Relaxed structures from a DFT study of Ru on Be's site in BeO (P63mc)

They can include metastable forms and reference structures, such as a clean host or a free molecule. Learned potentials proposed many of the starting structures, and made any amorphous part.

A periodic cell (Be51O52Ru, charge -1, net moment 3 μB), relaxed in HSE06:
104
Lattice="6.7271 6.991 0 -2.6908 9.3213 0 4.0363 2.3303 8.741" pbc="T T T"
Ru 0.004 1.553 0.038
O 0 6.209 1.65
O 1.338 8.544 1.65
O 1.347 3.889 1.656
O 4.03 3.873 1.651
O 2.695 6.22 1.654
O 5.368 6.212 1.657
O -1.344 8.542 1.652
O 4.03 8.547 1.654
O 0.006 10.867 1.657
O 2.703 10.877 1.653
O 5.384 10.886 1.655
O 4.027 13.215 1.652
O 6.724 8.546 2.096
Be 2.683 3.099 2.183
Be 1.347 5.439 2.178
Be 4.032 5.43 2.185
Be -0.003 7.765 2.179
Be 2.688 7.773 2.18
Be 5.362 7.762 2.249
Be -1.334 10.087 2.248
Be 1.351 10.096 2.177
Be 4.049 10.096 2.182
Be 6.726 10.117 2.25
Be 2.688 12.429 2.182
Be 5.379 12.434 2.179
Be 4.032 14.772 2.177
O 2.685 3.102 3.839
O 1.346 5.449 3.821
O 4.029 5.426 3.836
O 0.003 7.759 3.83
O 2.681 7.774 3.828
O 1.356 10.091 3.819
O 4.045 10.094 3.833
O 2.689 12.427 3.831
O 5.379 12.437 3.826
O 4.038 14.766 3.823
O 5.335 7.746 3.902
O 8.113 7.737 3.899
O 6.721 10.153 3.902
Be 6.728 8.548 4.348
Be 1.341 3.904 4.377
Be 4.031 3.878 4.379
Be 2.683 6.222 4.354
Be 5.379 6.208 4.376
Be 1.341 8.544 4.363
Be 4.023 8.54 4.39
Be 0.012 10.861 4.375
Be 2.695 10.863 4.353
Be 5.373 10.891 4.389
Be 4.041 13.215 4.351
Be 6.728 13.205 4.363
Be 5.389 15.523 4.384
O 4.036 3.883 6.037
O 2.669 6.236 5.979
O 5.41 6.218 5.995
O 1.335 8.545 6.008
O 4.029 8.539 6.032
O 9.422 8.521 5.993
O 6.735 8.553 6.022
O 2.687 10.842 5.978
O 5.362 10.885 6.031
O 8.056 10.901 5.996
O 4.062 13.216 5.976
O 6.732 13.21 6.009
O 5.384 15.518 6.023
Be 2.635 3.076 6.533
Be 4.037 5.503 6.527
Be 1.34 10.101 6.543
Be 2.748 12.393 6.517
Be 8.08 12.435 6.544
Be 4.036 14.747 6.547
Be 2.677 7.778 6.559
Be 5.395 7.772 6.555
Be 8.07 7.754 6.553
Be 4.03 10.089 6.564
Be 6.718 10.107 6.554
Be 5.392 12.436 6.559
Be 6.727 14.756 6.556
O 4.033 5.833 8.064
O 9.075 9.901 8.07
O 3.036 12.227 8.055
O 6.721 5.414 8.194
O 8.036 7.695 8.205
O 2.644 7.833 8.206
O 5.423 7.816 8.205
O 4.056 10.039 8.206
O 6.665 10.109 8.203
O 5.461 12.435 8.207
O 8.092 12.437 8.192
O 6.728 14.758 8.206
O 8.059 17.102 8.192
Be 5.39 6.265 8.723
Be 4.044 8.532 8.732
Be 9.362 8.51 8.724
Be 6.734 8.559 8.733
Be 2.729 10.841 8.722
Be 5.366 10.872 8.732
Be 8.021 10.859 8.723
Be 4.089 13.175 8.725
Be 6.76 13.207 8.738
Be 9.414 13.268 8.725
Be 5.364 15.505 8.735
Be 8.054 15.564 8.738

A periodic cell (Be51O52Ru, charge -2, net moment 2 μB), relaxed in HSE06:
104
Lattice="6.7271 6.991 0 -2.6908 9.3213 0 4.0363 2.3303 8.741" pbc="T T T"
Ru 0.014 1.543 0.363
O 4.031 3.865 1.649
O 1.36 3.904 1.675
O 0.004 6.202 1.653
O 2.695 6.216 1.653
O 5.359 6.186 1.673
O -1.329 8.512 1.674
O 1.338 8.534 1.653
O 4.006 8.54 1.672
O 0.035 10.859 1.677
O 2.708 10.869 1.653
O 5.373 10.901 1.675
O 4.028 13.211 1.652
Be 2.684 3.09 2.184
Be 1.353 5.44 2.179
Be 4.027 5.418 2.18
Be 0.002 7.75 2.184
Be 5.341 7.745 2.24
Be 2.681 7.767 2.183
Be -1.311 10.069 2.237
Be 1.363 10.086 2.179
Be 4.053 10.089 2.188
Be 6.727 10.137 2.243
Be 2.691 12.422 2.175
Be 5.377 12.436 2.183
Be 4.032 14.766 2.182
O 6.724 8.542 2.346
O 2.684 3.09 3.835
O 4.02 5.41 3.829
O 1.349 5.452 3.824
O 0.01 7.743 3.841
O 2.673 7.767 3.835
O 1.372 10.078 3.823
O 4.051 10.088 3.842
O 2.693 12.419 3.821
O 5.376 12.444 3.833
O 4.038 14.762 3.827
O 5.282 7.712 3.925
O 8.164 7.699 3.921
O 6.719 10.205 3.927
Be 6.727 8.541 4.223
Be 1.344 3.908 4.383
Be 4.028 3.867 4.364
Be 2.683 6.217 4.356
Be 5.369 6.194 4.381
Be 1.342 8.532 4.372
Be 4.013 8.531 4.407
Be 0.027 10.847 4.38
Be 2.702 10.854 4.353
Be 5.373 10.898 4.406
Be 4.04 13.215 4.351
Be 6.73 13.197 4.372
Be 5.399 15.51 4.398
O 4.039 3.875 5.992
O 2.667 6.226 5.973
O 5.414 6.203 5.992
O 1.339 8.531 6.017
O 4.024 8.537 6.047
O 6.736 8.547 6.008
O 2.687 10.833 5.968
O 5.358 10.883 6.046
O 8.063 10.902 5.994
O 4.061 13.215 5.967
O 6.726 13.2 6.018
O 5.39 15.511 6.035
O 6.747 17.835 5.991
Be 2.666 3.086 6.516
Be 4.039 5.463 6.511
Be 8.071 7.765 6.547
Be 1.346 10.091 6.546
Be 2.722 12.401 6.496
Be 8.079 12.427 6.549
Be 4.038 14.743 6.549
Be 2.685 7.757 6.575
Be 5.402 7.762 6.551
Be 4.024 10.091 6.581
Be 6.729 10.093 6.551
Be 5.376 12.431 6.576
Be 6.728 14.748 6.565
O 4.033 5.742 8.021
O 9.147 9.936 8.027
O 2.967 12.259 8.005
O 6.733 5.419 8.189
O 8.055 7.714 8.205
O 2.657 7.797 8.216
O 5.416 7.789 8.207
O 4.044 10.049 8.218
O 6.686 10.104 8.206
O 5.432 12.433 8.217
O 8.077 12.433 8.189
O 6.73 14.751 8.211
O 8.066 17.079 8.187
Be 5.359 6.184 8.722
Be 4.044 8.524 8.728
Be 6.736 8.549 8.723
Be 9.417 8.567 8.723
Be 2.679 10.901 8.726
Be 5.369 10.868 8.729
Be 8.098 10.86 8.722
Be 3.998 13.185 8.73
Be 6.746 13.195 8.738
Be 9.444 13.18 8.73
Be 5.368 15.516 8.729
Be 8.068 15.547 8.737

A periodic cell (Be51O52Ru, charge -3, net moment 1 μB), relaxed in HSE06:
104
Lattice="6.7271 6.991 0 -2.6908 9.3213 0 4.0363 2.3303 8.741" pbc="T T T"
Be 1.321 3.817 0.006
Be -1.457 8.655 0.037
Ru 0.224 1.391 0.063
Be 5.784 6.528 0.127
Be -0.271 10.963 0.087
O 1.359 3.891 1.695
O 4.041 3.872 1.66
O 0.014 6.184 1.666
O 2.703 6.21 1.661
O 5.391 6.206 1.719
O -1.296 8.451 1.728
O 1.35 8.526 1.665
O 4.019 8.535 1.656
O 0.085 10.879 1.722
O 2.723 10.866 1.666
O 5.383 10.89 1.658
O 4.028 13.2 1.663
Be -1.399 10.114 1.931
O 6.636 8.607 2.075
Be 2.698 3.09 2.208
Be 1.362 5.431 2.179
Be 4.049 5.427 2.161
Be 0.021 7.738 2.201
Be 2.69 7.759 2.174
Be 1.366 10.078 2.181
Be 4.06 10.083 2.177
Be 2.689 12.419 2.179
Be 5.385 12.429 2.177
Be 4.057 14.76 2.211
Be 5.357 7.762 2.261
Be 6.726 10.131 2.255
O 1.35 5.445 3.832
O 4.03 5.419 3.841
O 2.69 7.764 3.836
O 1.358 10.068 3.829
O 4.052 10.081 3.83
O 2.691 12.415 3.833
O 5.385 12.427 3.826
O 4.037 14.756 3.842
O 2.686 3.104 3.857
O 0.017 7.744 3.856
O 5.326 7.737 3.919
O 8.086 7.745 3.916
O 6.719 10.158 3.914
Be 6.739 8.533 4.348
Be 2.69 10.838 4.341
Be 4.054 13.214 4.344
Be 1.339 3.898 4.387
Be 4.027 3.873 4.383
Be 2.688 6.212 4.361
Be 5.379 6.2 4.388
Be 1.344 8.529 4.376
Be 4.026 8.533 4.41
Be -0.017 10.839 4.366
Be 5.373 10.882 4.407
Be 6.729 13.198 4.383
Be 5.392 15.548 4.377
O 2.678 10.813 5.94
O 4.078 13.225 5.937
O 4.035 3.876 6.02
O 2.665 6.222 5.983
O 5.402 6.205 6.006
O 1.337 8.523 6.013
O 4.02 8.529 6.044
O 9.424 8.516 5.995
O 6.714 8.552 6.024
O 5.346 10.876 6.035
O 8.041 10.9 5.996
O 6.728 13.198 6.019
O 5.392 15.512 6.019
Be 2.762 12.38 6.436
Be 1.331 10.086 6.549
Be 9.355 10.058 6.548
Be 4.032 5.476 6.553
Be 2.678 7.763 6.579
Be 5.389 7.758 6.59
Be 8.064 7.758 6.601
Be 4.011 10.089 6.612
Be 6.703 10.093 6.574
Be 5.374 12.425 6.614
Be 8.07 12.425 6.562
Be 4.049 14.744 6.553
Be 6.718 14.748 6.566
O 3.135 12.185 7.894
O 3.993 5.779 8.076
O 9.039 9.942 8.051
O 6.74 5.43 8.178
O 7.961 7.665 8.175
O 2.636 7.809 8.217
O 5.392 7.778 8.224
O 4.058 10.014 8.226
O 6.645 10.088 8.21
O 5.51 12.393 8.208
O 8.092 12.431 8.204
O 6.726 14.742 8.211
O 8.071 17.032 8.166
Be 4.045 8.526 8.737
Be 6.746 8.517 8.71
Be 8.001 10.845 8.715
Be 5.341 10.875 8.723
Be 6.738 13.187 8.738
Be 9.41 13.245 8.726
Be 5.363 15.534 8.718
Be 8.044 15.552 8.738

A periodic cell (Be51O52Ru, charge -4), relaxed in HSE06:
104
Lattice="6.7271 6.991 0 -2.6908 9.3213 0 4.0363 2.3303 8.741" pbc="T T T"
Be 1.341 3.72 0.02
Be 0.006 6.193 0
Be 5.426 6.257 0.018
Be 1.262 8.535 0
Be 2.645 10.838 0.008
Be 5.361 10.91 0
Be 1.397 13.243 0.022
Be 4.006 13.163 0.024
Be -0.107 10.986 0.082
O 4.039 8.517 1.643
O 1.369 3.878 1.694
O 4.073 3.897 1.687
O 0.018 6.168 1.674
O 2.704 6.211 1.665
O 5.396 6.216 1.694
O 1.345 8.507 1.659
Be -1.317 10.049 1.662
O 2.722 10.835 1.661
O 0.135 10.915 1.735
O 5.401 10.873 1.652
O 4.032 13.154 1.7
O -1.306 8.406 1.792
O 6.707 8.587 1.941
Be 2.709 3.091 2.215
Be 1.362 5.417 2.183
Be 4.063 5.451 2.187
Be 0.01 7.723 2.236
Be 2.7 7.763 2.19
Be 5.418 7.769 2.231
Be 1.354 10.059 2.197
Be 4.086 10.06 2.153
Be 6.75 10.09 2.245
Be 2.699 12.39 2.208
Be 5.39 12.406 2.196
Be 4.061 14.742 2.211
O 2.683 3.104 3.839
O 1.353 5.432 3.844
O 4.041 5.452 3.814
O 2.707 7.758 3.837
O 1.32 10.033 3.787
O 4.121 10.041 3.752
O 5.385 12.405 3.848
O 0.018 7.714 3.877
O 5.381 7.735 3.892
O 6.74 10.124 3.904
O 2.689 12.376 3.85
O 4.027 14.727 3.863
O 8.093 7.739 4.004
Be 4.017 3.885 4.328
Be 2.708 10.727 4.294
Be 1.351 3.879 4.394
Be 2.692 6.215 4.38
Be 5.399 6.201 4.395
Be 1.351 8.523 4.448
Be 4.053 8.517 4.418
Be 6.775 8.512 4.374
Be 0.001 10.827 4.374
Be 5.381 10.849 4.388
Be 4.032 13.181 4.374
Be 6.725 13.183 4.407
Be 5.402 15.541 4.386
O 2.759 10.275 5.702
O 3.93 4.025 5.878
O 2.653 6.212 6
O 5.431 6.194 6.027
O 1.301 8.361 6.021
O 9.475 8.57 6.012
O 5.348 10.841 6.029
O 8.036 10.886 6.015
O 6.68 13.14 6.045
O 4.073 13.249 5.989
O 4.11 8.398 6.06
O 6.751 8.541 6.066
O 5.414 15.523 6.053
Be 4.01 9.99 6.537
Be 2.688 3.12 6.557
Be 4.014 5.495 6.578
Be 5.431 7.721 6.618
Be 2.656 7.756 6.567
Be 8.143 7.776 6.565
Be 6.71 10.086 6.576
Be 5.32 12.391 6.593
Be 8.055 12.419 6.562
Be 2.634 12.923 6.616
Be 6.731 14.718 6.581
Be 4.087 14.781 6.603
Be 1.519 10.431 6.666
O 2.31 11.662 7.255
O 3.968 5.745 8.121
O 9.164 10.008 8.112
O 6.847 5.547 8.218
O 2.65 7.797 8.232
O 5.417 7.784 8.245
O 8.08 7.768 8.229
O 4.018 10.046 8.21
O 6.655 10.113 8.219
O 5.333 12.418 8.223
O 8.043 12.428 8.212
O 6.717 14.699 8.244
O 7.967 16.943 8.279
Ru 4.522 3.649 8.63
Be 6.733 8.541 8.735
Be 2.574 10.932 8.668
Be 8.037 10.852 8.726

A periodic cell (Be51O52Ru, charge +3, net moment 1 μB), relaxed in DD-RSH-CAM:
104
Lattice="6.7271 6.991 0 -2.6908 9.3213 0 4.0363 2.3303 8.741" pbc="T T T"
Be 0.013 6.206 0.013
Be 2.684 6.232 0.011
Be 1.321 8.537 0.013
Be 2.693 10.89 0.007
Be 1.351 13.187 0.007
Be 4.029 13.2 0.007
Be 1.466 3.992 0.063
Be 5.339 6.021 0.077
Be -1.308 8.381 0.066
Be 3.839 8.614 0.083
Be 0.153 10.913 0.063
Be 5.27 10.996 0.066
O 6.731 8.549 1.648
O 2.698 10.873 1.65
O 4.039 13.209 1.65
O 1.352 3.89 1.66
O 4.033 3.88 1.688
O 0.003 6.214 1.654
O 2.689 6.223 1.655
O 5.374 6.204 1.663
O -1.346 8.534 1.656
O 1.339 8.545 1.655
O 4.02 8.551 1.666
O 0.007 10.873 1.661
O 5.377 10.885 1.656
Be 2.672 3.093 2.178
Be 1.341 5.462 2.2
Be 4.013 5.459 2.174
Be 5.32 7.742 2.232
Be 0.014 7.757 2.21
Be 2.665 7.768 2.212
Be -1.303 10.059 2.218
Be 1.364 10.082 2.2
Be 4.031 10.106 2.218
Be 6.718 10.157 2.219
Be 2.723 12.411 2.158
Be 5.39 12.449 2.206
Be 4.041 14.745 2.213
O 2.694 3.108 3.85
O 1.342 5.443 3.833
O 4.035 5.436 3.841
O 0.001 7.769 3.844
O 2.688 7.767 3.842
O 5.382 7.768 3.832
O 8.073 7.765 3.829
O 1.349 10.093 3.833
O 4.037 10.098 3.841
O 6.725 10.101 3.828
O 2.694 12.427 3.836
O 5.384 12.431 3.838
O 4.041 14.759 3.836
Be 4.046 3.884 3.972
Be 1.318 3.909 4.344
Be 0.006 10.839 4.343
Be 2.667 6.229 4.356
Be 5.406 6.22 4.356
Be 1.343 8.539 4.375
Be 4.03 8.546 4.377
Be 6.729 8.548 4.371
Be 2.691 10.851 4.353
Be 5.374 10.881 4.375
Be 4.06 13.216 4.354
Be 6.724 13.214 4.374
Be 5.389 15.528 4.375
O 2.686 6.225 6.008
O 5.395 6.222 6.004
O 4.04 8.54 6.024
O 9.414 8.535 6.001
O 1.342 8.553 6.029
O 6.732 8.55 6.021
O 2.692 10.866 6.007
O 5.379 10.877 6.024
O 8.063 10.883 6
O 4.049 13.209 6.007
O 6.735 13.207 6.03
O 5.38 15.534 6.027
Be 2.613 3.065 6.318
O 4.029 3.882 6.417
Be 4.04 5.556 6.433
Be 2.793 12.371 6.434
Be 2.684 7.793 6.544
Be 5.392 7.788 6.545
Be 8.055 7.75 6.545
Be 1.346 10.088 6.535
Be 4.049 10.081 6.543
Be 6.704 10.097 6.545
Be 5.407 12.425 6.545
Be 8.067 12.441 6.536
Be 4.052 14.762 6.538
Be 6.728 14.76 6.551
O 6.725 5.426 8.226
O 4.055 5.625 8.183
O 8.055 7.737 8.22
O 2.678 7.793 8.21
O 5.398 7.783 8.21
O 9.225 9.988 8.235
O 4.038 10.076 8.208
O 6.697 10.105 8.211
O 2.857 12.351 8.183
O 5.41 12.428 8.213
O 8.095 12.422 8.22
O 6.727 14.761 8.22
O 8.065 17.11 8.22
Ru 3.981 3.853 8.454

A periodic cell (Be51O52Ru, charge +1, net moment 1 μB), relaxed in DD-RSH-CAM:
104
Lattice="6.7271 6.991 0 -2.6908 9.3213 0 4.0363 2.3303 8.741" pbc="T T T"
Be 1.427 3.999 0.024
Be 5.308 6.084 0.025
Be 0.015 6.23 0.002
Be 2.695 6.226 0.005
Be -1.318 8.471 0.019
Be 1.328 8.542 0.005
Be 3.922 8.509 0.02
Be 0.087 10.872 0.021
Be 2.72 10.87 0.007
Be 5.368 11.003 0.019
Be 1.341 13.163 0.004
Be 4.024 13.219 0.005
O 4.03 8.54 1.647
O 5.39 10.889 1.647
O 1.361 3.895 1.661
O 4.037 3.87 1.665
O 0.004 6.218 1.652
O 2.699 6.216 1.66
O 5.37 6.196 1.662
O -1.349 8.54 1.65
O 1.342 8.545 1.653
O 6.712 8.552 1.734
O 0.005 10.873 1.656
O 2.703 10.873 1.653
O 4.032 13.205 1.658
Be 2.693 3.103 2.191
Be 4.027 5.428 2.194
Be 1.348 5.451 2.195
Be 0.004 7.766 2.193
Be 2.682 7.766 2.195
Be 5.359 7.752 2.212
Be -1.336 10.086 2.202
Be 1.354 10.09 2.189
Be 4.043 10.099 2.185
Be 6.732 10.126 2.212
Be 2.696 12.424 2.186
Be 5.387 12.443 2.194
Be 4.035 14.753 2.192
O 1.345 5.441 3.837
O 0.001 7.766 3.837
O 2.692 7.77 3.834
O 5.376 7.766 3.839
O 8.072 7.761 3.834
O 1.349 10.093 3.828
O 4.04 10.098 3.829
O 6.727 10.106 3.84
O 5.383 12.43 3.836
O 4.04 14.758 3.831
O 2.696 3.107 3.861
O 4.035 5.425 3.864
O 2.68 12.432 3.863
Be 4.03 3.882 4.294
Be 1.332 3.895 4.365
Be 2.679 6.226 4.363
Be 5.4 6.221 4.361
Be 1.344 8.542 4.366
Be 4.035 8.546 4.37
Be 6.729 8.546 4.368
Be 0 10.85 4.357
Be 2.691 10.859 4.361
Be 5.377 10.88 4.37
Be 4.049 13.211 4.363
Be 6.729 13.208 4.371
Be 5.385 15.528 4.369
O 2.685 6.24 6.004
O 5.412 6.237 5.994
O 1.341 8.549 6.017
O 4.04 8.546 6.02
O 9.406 8.507 5.99
O 6.735 8.551 6.017
O 2.688 10.861 6.006
O 5.372 10.878 6.018
O 8.05 10.878 6.004
O 4.05 13.205 6.007
O 6.74 13.201 6.026
O 5.383 15.517 6.017
O 4.012 3.896 6.278
Be 4.055 5.585 6.507
Be 2.681 7.798 6.547
Be 9.295 10.008 6.506
Be 1.337 10.09 6.546
Be 6.702 10.1 6.547
Be 2.771 12.38 6.514
Be 8.086 12.428 6.544
Be 4.046 14.754 6.547
Be 8.057 7.732 6.551
Be 5.399 7.795 6.552
Be 4.039 10.089 6.55
Be 5.404 12.427 6.551
Be 6.732 14.752 6.553
O 4.104 5.809 8.136
O 9.119 9.852 8.135
O 6.722 5.416 8.21
O 8.031 7.682 8.21
O 2.668 7.832 8.205
O 5.42 7.833 8.208
O 4.04 10.084 8.205
O 6.672 10.104 8.204
O 2.883 12.319 8.162
O 5.431 12.428 8.21
O 8.144 12.398 8.212
O 6.738 14.743 8.211
O 8.056 17.097 8.209
Ru 3.946 3.932 8.471

A periodic cell (Be51O52Ru, net moment 2 μB), relaxed in DD-RSH-CAM:
104
Lattice="6.7271 6.991 0 -2.6908 9.3213 0 4.0363 2.3303 8.741" pbc="T T T"
Be 1.375 3.975 0.002
Be 5.297 6.141 0.003
Be 2.69 6.227 0
Be 0.102 10.841 0.002
Be 2.728 10.879 0.002
Be 5.36 10.982 0
Be 1.328 13.171 0.003
Be 4.013 13.236 0.002
O -1.343 8.537 1.648
O 4.026 8.547 1.649
O 5.381 10.889 1.65
O 1.353 3.89 1.657
O 4.031 3.874 1.664
O 0.001 6.211 1.653
O 2.695 6.217 1.662
O 5.365 6.205 1.658
O 1.34 8.545 1.653
O 0.01 10.872 1.657
O 2.7 10.881 1.66
O 4.026 13.212 1.66
O 6.725 8.544 1.788
Be 2.692 3.103 2.192
Be 1.345 5.443 2.189
Be 4.028 5.428 2.198
Be 0.002 7.765 2.188
Be 2.686 7.769 2.188
Be 5.366 7.763 2.206
Be -1.336 10.089 2.206
Be 1.353 10.094 2.187
Be 4.042 10.1 2.182
Be 6.726 10.112 2.206
Be 2.687 12.43 2.195
Be 5.381 12.437 2.187
Be 4.032 14.763 2.182
O 1.344 5.442 3.831
O 0 7.766 3.835
O 2.688 7.771 3.833
O 5.372 7.764 3.848
O 8.078 7.76 3.848
O 1.348 10.094 3.83
O 4.041 10.096 3.83
O 6.725 10.108 3.849
O 5.382 12.431 3.832
O 4.038 14.763 3.827
O 2.695 3.108 3.865
O 4.034 5.424 3.868
O 2.682 12.432 3.865
Be 1.332 3.894 4.368
Be 4.033 3.88 4.389
Be 2.679 6.224 4.364
Be 5.391 6.219 4.368
Be 1.342 8.545 4.367
Be 4.034 8.542 4.372
Be 6.727 8.547 4.37
Be 0 10.859 4.367
Be 2.692 10.859 4.362
Be 5.378 10.879 4.371
Be 4.048 13.213 4.361
Be 6.728 13.208 4.367
Be 5.383 15.531 4.371
O 2.673 6.242 5.995
O 5.405 6.232 5.999
O 4.037 8.537 6.019
O 9.404 8.516 5.997
O 1.334 8.553 6.014
O 6.732 8.552 6.021
O 2.695 10.845 5.995
O 5.371 10.878 6.019
O 8.044 10.888 5.999
O 4.067 13.208 5.993
O 6.738 13.21 6.014
O 5.378 15.521 6.017
O 4.035 3.883 6.223
Be 4.037 5.579 6.543
Be 9.294 10.028 6.544
Be 1.337 10.101 6.549
Be 2.813 12.357 6.541
Be 8.079 12.435 6.549
Be 4.037 14.749 6.549
Be 8.057 7.739 6.556
Be 2.673 7.795 6.556
Be 5.396 7.785 6.559
Be 4.043 10.077 6.558
Be 6.703 10.103 6.558
Be 5.412 12.43 6.556
Be 6.726 14.759 6.553
O 4.037 5.855 8.119
O 9.054 9.888 8.12
O 3.053 12.22 8.117
O 6.713 5.409 8.205
O 8.025 7.686 8.208
O 2.643 7.848 8.206
O 5.422 7.823 8.207
O 4.064 10.036 8.203
O 6.658 10.104 8.205
O 5.474 12.43 8.207
O 8.103 12.431 8.203
O 6.726 14.759 8.209
O 8.054 17.115 8.204
Ru 4.035 3.882 8.489
Be 4.047 8.539 8.738
Be 2.755 10.804 8.739
Be 5.369 10.868 8.738
Be 7.977 10.855 8.74

A periodic cell (Be51O52Ru, charge -1, net moment 3 μB), relaxed in DD-RSH-CAM:
104
Lattice="6.7271 6.991 0 -2.6908 9.3213 0 4.0363 2.3303 8.741" pbc="T T T"
Ru 0.005 1.553 0.036
O -0.001 6.211 1.648
O 1.339 8.545 1.648
O 1.344 3.888 1.656
O 4.029 3.872 1.653
O 2.694 6.219 1.651
O 5.367 6.213 1.657
O -1.342 8.544 1.651
O 4.031 8.544 1.653
O 0.005 10.865 1.656
O 2.703 10.877 1.652
O 5.386 10.886 1.654
O 4.027 13.216 1.652
O 6.725 8.545 2.101
Be 2.682 3.098 2.183
Be 1.346 5.44 2.178
Be 4.031 5.43 2.185
Be -0.002 7.766 2.179
Be 2.688 7.771 2.18
Be 1.35 10.095 2.177
Be 4.05 10.095 2.178
Be 2.688 12.429 2.184
Be 5.38 12.434 2.179
Be 4.032 14.773 2.175
Be 5.368 7.764 2.259
Be -1.338 10.09 2.258
Be 6.725 10.111 2.26
O 2.686 3.101 3.841
O 1.345 5.447 3.822
O 4.029 5.426 3.838
O 0.002 7.761 3.832
O 2.682 7.774 3.828
O 1.355 10.091 3.82
O 4.045 10.094 3.832
O 2.689 12.427 3.834
O 5.38 12.437 3.827
O 4.038 14.766 3.823
O 5.331 7.744 3.905
O 8.117 7.734 3.903
O 6.721 10.155 3.905
Be 6.727 8.547 4.343
Be 1.34 3.903 4.38
Be 4.03 3.878 4.385
Be 2.682 6.222 4.354
Be 5.379 6.208 4.379
Be 1.342 8.543 4.363
Be 4.023 8.54 4.39
Be 0.012 10.86 4.378
Be 2.695 10.862 4.353
Be 5.375 10.891 4.389
Be 4.042 13.216 4.352
Be 6.729 13.207 4.363
Be 5.389 15.524 4.388
O 4.037 3.883 6.046
O 2.669 6.238 5.978
O 5.41 6.22 5.996
O 1.335 8.546 6.01
O 4.029 8.541 6.03
O 9.421 8.518 5.995
O 6.732 8.553 6.018
O 2.69 10.842 5.977
O 5.363 10.884 6.03
O 8.053 10.9 5.997
O 4.064 13.215 5.975
O 6.732 13.209 6.01
O 5.384 15.518 6.026
Be 4.036 5.513 6.531
Be 1.341 10.102 6.542
Be 9.354 10.062 6.536
Be 2.757 12.388 6.522
Be 8.08 12.435 6.542
Be 4.035 14.746 6.546
Be 2.677 7.78 6.558
Be 5.394 7.775 6.554
Be 8.066 7.754 6.551
Be 4.032 10.089 6.563
Be 6.716 10.104 6.554
Be 5.394 12.434 6.558
Be 6.727 14.756 6.554
O 4.033 5.843 8.062
O 9.067 9.895 8.067
O 3.043 12.224 8.055
O 6.719 5.411 8.195
O 8.033 7.689 8.204
O 2.641 7.84 8.205
O 5.423 7.818 8.205
O 4.058 10.036 8.207
O 6.661 10.109 8.204
O 5.468 12.435 8.206
O 8.096 12.436 8.193
O 6.728 14.758 8.205
O 8.057 17.106 8.193
Be 5.385 6.274 8.716
Be 4.045 8.534 8.729
Be 9.35 8.509 8.718
Be 6.731 8.558 8.728
Be 2.74 10.841 8.715
Be 8.017 10.849 8.716
Be 5.368 10.871 8.729
Be 4.097 13.166 8.718
Be 6.764 13.206 8.736
Be 9.419 13.28 8.718
Be 5.361 15.503 8.735
Be 8.053 15.568 8.736

A periodic cell (Be51O52Ru, charge -2, net moment 2 μB), relaxed in DD-RSH-CAM:
104
Lattice="6.7271 6.991 0 -2.6908 9.3213 0 4.0363 2.3303 8.741" pbc="T T T"
Ru 0.01 1.544 0.362
O 2.694 6.215 1.65
O 1.357 3.902 1.676
O 4.03 3.863 1.651
O 0.003 6.204 1.652
O 5.357 6.188 1.675
O -1.328 8.514 1.674
O 1.339 8.535 1.652
O 4.009 8.537 1.674
O 0.031 10.857 1.677
O 2.708 10.87 1.654
O 5.375 10.901 1.676
O 4.027 13.21 1.653
Be 2.682 3.089 2.186
Be 1.352 5.439 2.178
Be 4.027 5.418 2.183
Be 0.003 7.751 2.183
Be 2.682 7.765 2.181
Be 1.361 10.087 2.179
Be 4.052 10.088 2.185
Be 2.69 12.422 2.179
Be 5.377 12.435 2.183
Be 4.032 14.767 2.179
Be 5.345 7.746 2.253
O 6.724 8.542 2.333
Be -1.313 10.069 2.251
Be 6.726 10.134 2.255
O 2.684 3.09 3.839
O 4.02 5.41 3.834
O 1.347 5.452 3.825
O 0.01 7.744 3.842
O 2.673 7.767 3.835
O 1.372 10.078 3.824
O 4.05 10.088 3.841
O 2.693 12.419 3.825
O 5.376 12.444 3.834
O 4.038 14.763 3.827
O 5.278 7.709 3.928
O 8.168 7.697 3.923
O 6.719 10.209 3.928
Be 6.726 8.541 4.199
Be 1.342 3.91 4.387
Be 4.027 3.867 4.374
Be 2.68 6.216 4.356
Be 5.369 6.194 4.386
Be 1.344 8.532 4.371
Be 4.012 8.53 4.407
Be 0.027 10.846 4.385
Be 2.702 10.853 4.354
Be 5.374 10.898 4.406
Be 4.041 13.216 4.353
Be 6.73 13.199 4.372
Be 5.401 15.51 4.4
O 4.04 3.876 6
O 2.667 6.228 5.972
O 5.415 6.205 5.992
O 1.339 8.532 6.018
O 4.026 8.536 6.045
O 6.736 8.548 6.001
O 2.688 10.832 5.968
O 5.358 10.882 6.044
O 8.061 10.902 5.994
O 4.062 13.215 5.967
O 6.726 13.201 6.018
O 5.39 15.511 6.035
O 6.745 17.833 5.992
Be 2.661 3.083 6.527
Be 4.04 5.47 6.522
Be 8.066 7.766 6.546
Be 1.345 10.092 6.545
Be 2.728 12.398 6.508
Be 8.08 12.427 6.547
Be 4.037 14.742 6.548
Be 2.685 7.759 6.572
Be 5.406 7.766 6.55
Be 4.025 10.089 6.579
Be 6.727 10.088 6.551
Be 5.378 12.429 6.573
Be 6.727 14.748 6.563
O 4.033 5.769 8.021
O 9.126 9.922 8.026
O 2.989 12.247 8.007
O 6.731 5.415 8.19
O 8.051 7.704 8.205
O 2.652 7.807 8.214
O 5.418 7.793 8.207
O 4.046 10.043 8.217
O 6.681 10.106 8.207
O 5.442 12.432 8.215
O 8.082 12.433 8.189
O 6.73 14.75 8.209
O 8.063 17.083 8.187
Be 5.356 6.196 8.714
Be 4.045 8.525 8.725
Be 6.734 8.549 8.718
Be 9.402 8.563 8.715
Be 2.692 10.897 8.717
Be 5.371 10.867 8.725
Be 8.091 10.851 8.714
Be 4.011 13.174 8.721
Be 6.752 13.193 8.735
Be 9.447 13.195 8.721
Be 5.365 15.512 8.73
Be 8.065 15.552 8.735
